Relaxed structures: HfRh4Ga3

One point defect at a time was put into HfRh4Ga3: Rh-on-Ga antisite (site 1 of 3); Ga vacancy (site 3 of 3). The perfect cell has 32 atoms. Its lattice was held, and the atoms relaxed.

HfRh4Ga3 (P4/mmm), relaxed in r2SCAN:
{"group": "P4/mmm", "cell": {"a": 4.185, "c": 6.582}, "sites": [["Ga", "1b", 0, 0, 0.5], ["Ga", "1c", 0.5, 0.5, 0], ["Ga", "1d", 0.5, 0.5, 0.5], ["Hf", "1a", 0, 0, 0], ["Rh", "4i", 0, 0.5, 0.2643]]}

HfRh4Ga3 (P4/mmm), relaxed in PBEsol:
{"group": "P4/mmm", "cell": {"a": 4.166, "c": 6.566}, "sites": [["Ga", "1b", 0, 0, 0.5], ["Ga", "1c", 0.5, 0.5, 0], ["Ga", "1d", 0.5, 0.5, 0.5], ["Hf", "1a", 0, 0, 0], ["Rh", "4i", 0, 0.5, 0.2643]]}

HfRh4Ga3 (P4/mmm), relaxed in r2SCAN+SOC:
{"group": "P4/mmm", "cell": {"a": 4.186, "c": 6.578}, "sites": [["Ga", "1b", 0, 0, 0.5], ["Ga", "1c", 0.5, 0.5, 0], ["Ga", "1d", 0.5, 0.5, 0.5], ["Hf", "1a", 0, 0, 0], ["Rh", "4i", 0, 0.5, 0.2642]]}

A neutral Rh-on-Ga antisite (site 1 of 3) in HfRh4Ga3 (P4/mmm), 32-atom cell, relaxed in r2SCAN:
{"group": "I4/mmm", "cell": {"a": 8.37, "c": 13.165}, "sites": [["Ga", "2b", 0, 0, 0.5], ["Ga", "4c", 0, 0.5, 0], ["Ga", "8f", 0.25, 0.25, 0.25], ["Ga", "8h", 0.2403, 0.2403, 0], ["Hf", "4d", 0, 0.5, 0.25], ["Hf", "4e", 0, 0, 0.2513], ["Rh", "2a", 0, 0, 0], ["Rh", "16n", 0, 0.2484, 0.3839], ["Rh", "16n", 0, 0.2536, 0.1239]]}

A neutral Rh-on-Ga antisite (site 1 of 3) in HfRh4Ga3 (P4/mmm), 32-atom cell, relaxed in PBEsol:
{"group": "I4/mmm", "cell": {"a": 8.331, "c": 13.133}, "sites": [["Ga", "2b", 0, 0, 0.5], ["Ga", "4c", 0, 0.5, 0], ["Ga", "8f", 0.25, 0.25, 0.25], ["Ga", "8h", 0.2402, 0.2402, 0], ["Hf", "4d", 0, 0.5, 0.25], ["Hf", "4e", 0, 0, 0.2515], ["Rh", "2a", 0, 0, 0], ["Rh", "16n", 0, 0.2486, 0.3839], ["Rh", "16n", 0, 0.2532, 0.124]]}

A neutral Rh-on-Ga antisite (site 1 of 3) in HfRh4Ga3 (P4/mmm), 32-atom cell, relaxed in r2SCAN+SOC:
{"group": "I4/mmm", "cell": {"a": 8.371, "c": 13.156}, "sites": [["Ga", "2b", 0, 0, 0.5], ["Ga", "4c", 0, 0.5, 0], ["Ga", "8f", 0.25, 0.25, 0.25], ["Ga", "8h", 0.2404, 0.2404, 0], ["Hf", "4d", 0, 0.5, 0.25], ["Hf", "4e", 0, 0, 0.2513], ["Rh", "2a", 0, 0, 0], ["Rh", "16n", 0, 0.2485, 0.3838], ["Rh", "16n", 0, 0.2536, 0.124]]}

A neutral Ga vacancy (site 3 of 3) in HfRh4Ga3 (P4/mmm), 32-atom cell, relaxed in r2SCAN:
{"group": "I4/mmm", "cell": {"a": 8.37, "c": 13.165}, "sites": [["Ga", "2a", 0, 0, 0], ["Ga", "4c", 0, 0.5, 0], ["Ga", "4d", 0, 0.5, 0.25], ["Ga", "4e", 0, 0, 0.2576], ["Ga", "8h", 0.2417, 0.2417, 0.5], ["Hf", "8f", 0.25, 0.25, 0.25], ["Rh", "16n", 0, 0.2484, 0.1172], ["Rh", "16n", 0, 0.2539, 0.3799]]}

A neutral Ga vacancy (site 3 of 3) in HfRh4Ga3 (P4/mmm), 32-atom cell, relaxed in PBEsol:
{"group": "I4/mmm", "cell": {"a": 8.331, "c": 13.133}, "sites": [["Ga", "2a", 0, 0, 0], ["Ga", "4c", 0, 0.5, 0], ["Ga", "4d", 0, 0.5, 0.25], ["Ga", "4e", 0, 0, 0.2568], ["Ga", "8h", 0.2417, 0.2417, 0.5], ["Hf", "8f", 0.25, 0.25, 0.25], ["Rh", "16n", 0, 0.2485, 0.1171], ["Rh", "16n", 0, 0.2532, 0.3799]]}

A neutral Ga vacancy (site 3 of 3) in HfRh4Ga3 (P4/mmm), 32-atom cell, relaxed in r2SCAN+SOC:
{"group": "I4/mmm", "cell": {"a": 8.371, "c": 13.156}, "sites": [["Ga", "2a", 0, 0, 0], ["Ga", "4c", 0, 0.5, 0], ["Ga", "4d", 0, 0.5, 0.25], ["Ga", "4e", 0, 0, 0.2576], ["Ga", "8h", 0.2417, 0.2417, 0.5], ["Hf", "8f", 0.25, 0.25, 0.25], ["Rh", "16n", 0, 0.2484, 0.1173], ["Rh", "16n", 0, 0.2539, 0.3798]]}
